Relaxed structures: Cu2HgSnTe4

A uniaxial stress strained Cu2HgSnTe4 along [001]. Positive strain is tensile. The atoms and the rest of the lattice relaxed, so that the only stress is the imposed one.

Cu2HgSnTe4 (I-42m), relaxed in SOGGA (VASP):
{"group": "I-42m", "cell": {"a": 6.178, "c": 12.205}, "sites": [["Cu", "4d", 0, 0.5, 0.25], ["Hg", "2a", 0, 0, 0], ["Sn", "2b", 0, 0, 0.5], ["Te", "8i", 0.2491, 0.2491, 0.6439]]}

Cu2HgSnTe4 (I-42m), -2.4% uniaxial strain along [001], relaxed in r2SCAN (VASP):
{"group": "I-42m", "cell": {"a": 6.319, "c": 12.072}, "sites": [["Cu", "4d", 0, 0.5, 0.25], ["Hg", "2a", 0, 0, 0], ["Sn", "2b", 0, 0, 0.5], ["Te", "8i", 0.247, 0.247, 0.6432]]}

Cu2HgSnTe4 (I-42m), -2.4% uniaxial strain along [001], relaxed in PBEsol (VASP):
{"group": "I-42m", "cell": {"a": 6.266, "c": 11.974}, "sites": [["Cu", "4d", 0, 0.5, 0.25], ["Hg", "2a", 0, 0, 0], ["Sn", "2b", 0, 0, 0.5], ["Te", "8i", 0.2487, 0.2487, 0.6444]]}

Cu2HgSnTe4 (I-42m), -2.4% uniaxial strain along [001], relaxed in SOGGA (VASP):
{"group": "I-42m", "cell": {"a": 6.238, "c": 11.912}, "sites": [["Cu", "4d", 0, 0.5, 0.25], ["Hg", "2a", 0, 0, 0], ["Sn", "2b", 0, 0, 0.5], ["Te", "8i", 0.249, 0.249, 0.6446]]}

Cu2HgSnTe4 (I-42m), -1.2% uniaxial strain along [001], relaxed in r2SCAN (VASP):
{"group": "I-42m", "cell": {"a": 6.289, "c": 12.22}, "sites": [["Cu", "4d", 0, 0.5, 0.25], ["Hg", "2a", 0, 0, 0], ["Sn", "2b", 0, 0, 0.5], ["Te", "8i", 0.2471, 0.2471, 0.6428]]}

Cu2HgSnTe4 (I-42m), -1.2% uniaxial strain along [001], relaxed in PBEsol (VASP):
{"group": "I-42m", "cell": {"a": 6.236, "c": 12.121}, "sites": [["Cu", "4d", 0, 0.5, 0.25], ["Hg", "2a", 0, 0, 0], ["Sn", "2b", 0, 0, 0.5], ["Te", "8i", 0.2488, 0.2488, 0.6441]]}

Cu2HgSnTe4 (I-42m), -1.2% uniaxial strain along [001], relaxed in SOGGA (VASP):
{"group": "I-42m", "cell": {"a": 6.207, "c": 12.059}, "sites": [["Cu", "4d", 0, 0.5, 0.25], ["Hg", "2a", 0, 0, 0], ["Sn", "2b", 0, 0, 0.5], ["Te", "8i", 0.2491, 0.2491, 0.6443]]}

Cu2HgSnTe4 (I-42m), +1.2% uniaxial strain along [001], relaxed in r2SCAN (VASP):
{"group": "I-42m", "cell": {"a": 6.23, "c": 12.517}, "sites": [["Cu", "4d", 0, 0.5, 0.25], ["Hg", "2a", 0, 0, 0], ["Sn", "2b", 0, 0, 0.5], ["Te", "8i", 0.2473, 0.2473, 0.6422]]}

Cu2HgSnTe4 (I-42m), +1.2% uniaxial strain along [001], relaxed in PBEsol (VASP):
{"group": "I-42m", "cell": {"a": 6.177, "c": 12.416}, "sites": [["Cu", "4d", 0, 0.5, 0.25], ["Hg", "2a", 0, 0, 0], ["Sn", "2b", 0, 0, 0.5], ["Te", "8i", 0.2489, 0.2489, 0.6434]]}

Cu2HgSnTe4 (I-42m), +1.2% uniaxial strain along [001], relaxed in SOGGA (VASP):
{"group": "I-42m", "cell": {"a": 6.148, "c": 12.352}, "sites": [["Cu", "4d", 0, 0.5, 0.25], ["Hg", "2a", 0, 0, 0], ["Sn", "2b", 0, 0, 0.5], ["Te", "8i", 0.2492, 0.2492, 0.6436]]}

Cu2HgSnTe4 (I-42m), +2.4% uniaxial strain along [001], relaxed in r2SCAN (VASP):
{"group": "I-42m", "cell": {"a": 6.203, "c": 12.665}, "sites": [["Cu", "4d", 0, 0.5, 0.25], ["Hg", "2a", 0, 0, 0], ["Sn", "2b", 0, 0, 0.5], ["Te", "8i", 0.2474, 0.2474, 0.6419]]}

Cu2HgSnTe4 (I-42m), +2.4% uniaxial strain along [001], relaxed in PBEsol (VASP):
{"group": "I-42m", "cell": {"a": 6.148, "c": 12.563}, "sites": [["Cu", "4d", 0, 0.5, 0.25], ["Hg", "2a", 0, 0, 0], ["Sn", "2b", 0, 0, 0.5], ["Te", "8i", 0.249, 0.249, 0.6431]]}

Cu2HgSnTe4 (I-42m), +2.4% uniaxial strain along [001], relaxed in SOGGA (VASP):
{"group": "I-42m", "cell": {"a": 6.12, "c": 12.498}, "sites": [["Cu", "4d", 0, 0.5, 0.25], ["Hg", "2a", 0, 0, 0], ["Sn", "2b", 0, 0, 0.5], ["Te", "8i", 0.2493, 0.2493, 0.6433]]}

Cu2HgSnTe4 (I-42m), +2.4% uniaxial strain along [001], other dimensions held, relaxed in r2SCAN (VASP):
{"group": "I-42m", "cell": {"a": 6.259, "c": 12.665}, "sites": [["Cu", "4d", 0, 0.5, 0.25], ["Hg", "2a", 0, 0, 0], ["Sn", "2b", 0, 0, 0.5], ["Te", "8i", 0.247, 0.247, 0.6419]]}

Cu2HgSnTe4 (I-42m), +2.4% uniaxial strain along [001], other dimensions held, relaxed in PBEsol (VASP):
{"group": "I-42m", "cell": {"a": 6.206, "c": 12.563}, "sites": [["Cu", "4d", 0, 0.5, 0.25], ["Hg", "2a", 0, 0, 0], ["Sn", "2b", 0, 0, 0.5], ["Te", "8i", 0.2487, 0.2487, 0.6432]]}

Cu2HgSnTe4 (I-42m), +2.4% uniaxial strain along [001], other dimensions held, relaxed in SOGGA (VASP):
{"group": "I-42m", "cell": {"a": 6.177, "c": 12.498}, "sites": [["Cu", "4d", 0, 0.5, 0.25], ["Hg", "2a", 0, 0, 0], ["Sn", "2b", 0, 0, 0.5], ["Te", "8i", 0.249, 0.249, 0.6434]]}
